Relaxed structures: Au3O2

In Au3O2, a fraction x of the Au atoms was replaced by Ag. Every composition used one cell of 10 atoms with 6 of these sites, and the atoms and the lattice relaxed.

Au3O2 (R-3m), relaxed in LDA (VASP):
{"group": "R-3m", "cell": {"a": 6.5, "c": 6.343}, "sites": [["Au", "9d", 0, 0.5, 0.5], ["O", "6c", 0, 0, 0.2779]]}

Au3O2 (R-3m), relaxed in SCAN+rVV10 (VASP):
{"group": "R-3m", "cell": {"a": 6.522, "c": 6.431}, "sites": [["Au", "9d", 0, 0.5, 0.5], ["O", "6c", 0, 0, 0.2757]]}

Au3O2 (R-3m), relaxed in HSE06 (our DFT code):
{"group": "R-3m", "cell": {"a": 6.557, "c": 6.8}, "sites": [["Au", "9d", 0, 0.5, 0.5], ["O", "6c", 0, 0, 0.2635]]}

Au3O2 (R-3m), relaxed in AM05 (SIESTA):
{"group": "R-3m", "cell": {"a": 6.465, "c": 6.621}, "sites": [["Au", "9d", 0, 0.5, 0.5], ["O", "6c", 0, 0, 0.2903]]}

AgAu2O2 (C2/m), relaxed in r2SCAN (our DFT code):
{"group": "C2/m", "cell": {"a": 5.466, "b": 6.59, "c": 4.663, "beta": 97.8}, "sites": [["Ag", "2c", 0, 0, 0.5], ["Au", "4e", 0.25, 0.25, 0], ["O", "4i", 0.2101, 0.5, 0.7542]]}

AgAu2O2 (C2/m), relaxed in PBEsol (our DFT code):
{"group": "C2/m", "cell": {"a": 5.481, "b": 6.554, "c": 4.531, "beta": 98.52}, "sites": [["Ag", "2c", 0, 0, 0.5], ["Au", "4e", 0.25, 0.25, 0], ["O", "4i", 0.2089, 0.5, 0.7458]]}

Ag3Au3O4 (R-3m), relaxed in LDA (VASP):
{"group": "R-3m", "cell": {"a": 6.457, "c": 12.769}, "sites": [["Ag", "9d", 0, 0.5, 0.5], ["Au", "9e", 0, 0.5, 0], ["O", "6c", 0, 0, 0.1097], ["O", "6c", 0, 0, 0.3895]]}

Ag3Au3O4 (R-3m), relaxed in SCAN+rVV10 (VASP):
{"group": "R-3m", "cell": {"a": 6.499, "c": 13.078}, "sites": [["Ag", "9d", 0, 0.5, 0.5], ["Au", "9e", 0, 0.5, 0], ["O", "6c", 0, 0, 0.1092], ["O", "6c", 0, 0, 0.387]]}

Ag3Au3O4 (R-3m), relaxed in HSE06 (our DFT code):
{"group": "R-3m", "cell": {"a": 6.586, "c": 13.765}, "sites": [["Ag", "9d", 0, 0.5, 0.5], ["Au", "9e", 0, 0.5, 0], ["O", "6c", 0, 0, 0.119], ["O", "6c", 0, 0, 0.3789]]}

Ag3Au3O4 (R-3m), relaxed in AM05 (SIESTA):
{"group": "R-3m", "cell": {"a": 6.431, "c": 13.433}, "sites": [["Ag", "9d", 0, 0.5, 0.5], ["Au", "9e", 0, 0.5, 0], ["O", "6c", 0, 0, 0.1032], ["O", "6c", 0, 0, 0.3952]]}

Ag3O2 (R-3m), relaxed in LDA (VASP):
{"group": "R-3m", "cell": {"a": 6.372, "c": 6.475}, "sites": [["Ag", "9d", 0, 0.5, 0.5], ["O", "6c", 0, 0, 0.2856]]}

Ag3O2 (R-3m), relaxed in SCAN+rVV10 (VASP):
{"group": "R-3m", "cell": {"a": 6.404, "c": 6.708}, "sites": [["Ag", "9d", 0, 0.5, 0.5], ["O", "6c", 0, 0, 0.2871]]}

Ag3O2 (R-3m), relaxed in HSE06 (our DFT code):
{"group": "R-3m", "cell": {"a": 6.598, "c": 6.981}, "sites": [["Ag", "9d", 0, 0.5, 0.5], ["O", "6c", 0, 0, 0.2593]]}

Ag3O2 (R-3m), relaxed in AM05 (SIESTA):
{"group": "R-3m", "cell": {"a": 6.286, "c": 6.953}, "sites": [["Ag", "9d", 0, 0.5, 0.5], ["O", "6c", 0, 0, 0.3014]]}
